Hexagonal NaCdC12 from first principles

This crystal was built from LiCdC12 (P6/mmm; itself made from LiC6 by substitution) by replacing Li by Na.

How was it computed?
PBEsol: plane-wave DFT (VASP), gave the structure
PET-OMAD-S: machine-learned potential, relaxed for itself
PBE: plane-wave DFT (GPAW), relaxed for itself

Computing times, on virtual CPUs of a shared server
Method | k-points | One run
PBEsol (VASP) | 9×9×3 | not given
PBE (GPAW) | 9×9×3 | 2.9 min on 2 CPUs
r2SCAN (VASP) | 9×9×3 | not given
PET-OMAD-S | n/a | under 1 s on 1 CPU
One run is the wall time to compute the 14-atom cell from scratch, at fixed geometry with those k-points, plus any analysis of its bands, orbitals and charges, which differs between methods.

A machine-learned potential finds that this structure, once disturbed, distorts and gains at least 5 meV per atom. The density of states is a broadened average over interpolated bands, and can be 20% or more from the value at the Fermi level itself. The formation energy's elemental references include diamond-cubic C.

Where are the atoms?
Hexagonal, P6/mmm (No. 191), with a = 4.289 Å, c = 11.334 Å
Na 1a (0, 0, 0)
C 12n (0, 0.3334, 0.2000)
Cd 1b (0, 0, 1/2)

What is known of its stability?
At 0 K, PET-OMAD-S finds almost no stiffness against one strain. In PBEsol it is unstable against its elements.

What does the calculation predict?
Formation energy (eV/atom): PBEsol gives 0.057, PET-OMAD-S gives 0.018, PBE gives −0.051
Volume per atom (Å³): PBEsol gives 12.90, PET-OMAD-S gives 13.42, PBE gives 14.32
Density of states within 0.4 eV of E_F (states/eV per atom): PBEsol gives 0.16, PBE gives 0.15

It has no band gap in PBEsol, and the states at the Fermi level are mainly C p.